Relaxed structures: YScAl4N6

The amount of C in YScAl4N6 was varied, by putting it in place of one N atom (next to 2 Al) in cells of 36, 24 and 12 atoms. In each cell the atoms and the lattice relaxed.

YScAl4N6 (Cm), relaxed in PBE (VASP):
{"group": "Cm", "cell": {"a": 5.736, "b": 10.021, "c": 5.096, "beta": 90.09}, "sites": [["Al", "4b", 0.1623, 0.1752, 0.0089], ["Al", "4b", 0.3338, 0.3286, 0.5123], ["N", "2a", 0.2126, 0.5, 0.6013], ["N", "2a", 0.3111, 0, 0.0655], ["N", "4b", 0.1395, 0.1927, 0.6392], ["N", "4b", 0.3495, 0.3185, 0.1384], ["Sc", "2a", 0.1872, 0.5, 0.0239], ["Y", "2a", 0.3189, 0, 0.5359]]}

C substituting for N (next to 2 Al) in YScAl4N6 (Cm), 5.56% C, spin-polarized, relaxed in PBE (VASP):
36
Lattice="5.7296 0 -5.1245 -2.838 -5.0607 -5.0943 -2.838 5.0607 -5.0943" pbc="T T T"
N -1.664 0 -12.307
N 0.838 -1.873 -12.048
N 0.838 1.873 -12.048
Al 0.978 -1.748 -10.157
Al 0.978 1.748 -10.157
Sc -1.764 0 -10.137
N -3.918 0 -9.892
N 1.844 0 -9.842
N 2.021 -3.211 -9.508
N -0.828 -1.811 -9.505
N -0.828 1.811 -9.505
N 2.021 3.211 -9.508
Al 1.925 -3.335 -7.609
Al -0.907 -1.716 -7.591
Al -0.907 1.716 -7.591
Al 1.925 3.335 -7.609
Y -3.814 0 -7.469
Y 1.859 0 -7.432
C 4.18 0 -7.154
N -1.569 0 -7.089
N 0.845 -1.952 -6.951
N 0.845 1.952 -6.951
N -2.043 -3.078 -6.949
N -2.043 3.078 -6.949
Al -1.929 -3.295 -5.07
Al 0.945 -1.8 -5.064
Al 0.945 1.8 -5.064
Al -1.929 3.295 -5.07
Sc -1.725 0 -4.901
Sc 3.916 0 -4.878
N 1.751 0 -4.766
N -0.84 -1.895 -4.415
N -0.84 1.895 -4.415
Al -0.958 -1.835 -2.517
Al -0.958 1.835 -2.517
Y 1.732 0 -2.382

C substituting for N (next to 2 Al) in YScAl4N6 (Cm), 8.33% C, spin-polarized, relaxed in PBE (VASP):
24
Lattice="5.7044 0 -0.0273 2.8522 5.0845 -0.0136 -0.0485 0 10.2127" pbc="T T T"
Al 6.612 1.777 0.035
Al 3.76 3.307 0.048
Sc 3.9 0 0.181
N 1.747 0 0.349
N 4.82 1.853 0.69
N 1.968 3.231 0.703
Al 4.742 1.743 2.599
Al 1.89 3.341 2.613
Y 1.801 0 2.755
N 4.068 0 3.057
N 6.502 1.955 3.216
N 3.65 3.13 3.23
Al 6.623 1.779 5.091
Al 3.771 3.305 5.105
Sc 3.925 0 5.276
N 1.747 0 5.422
N 4.841 1.885 5.759
N 1.989 3.2 5.773
Al 4.71 1.817 7.654
Al 1.858 3.267 7.668
Y 1.75 0 7.841
C 4.066 0 8.118
N 6.452 1.926 8.348
N 3.599 3.159 8.362

C substituting for N (next to 2 Al) in YScAl4N6 (Cm), 16.7% C, spin-polarized, relaxed in PBE (VASP):
12
Lattice="-0.0407 0 5.105 5.6705 0 -0.0457 2.8352 5.1745 -0.0229" pbc="T T T"
Al 6.593 1.809 -0.014
Al 3.758 3.365 0.009
Sc 3.911 0 0.234
N 1.737 0 0.326
N 4.811 1.919 0.645
N 1.976 3.255 0.668
Al 4.699 1.849 2.546
Al 1.863 3.325 2.569
Y 1.727 0 2.752
C 4.073 0 2.987
N 6.448 1.962 3.206
N 3.613 3.213 3.229
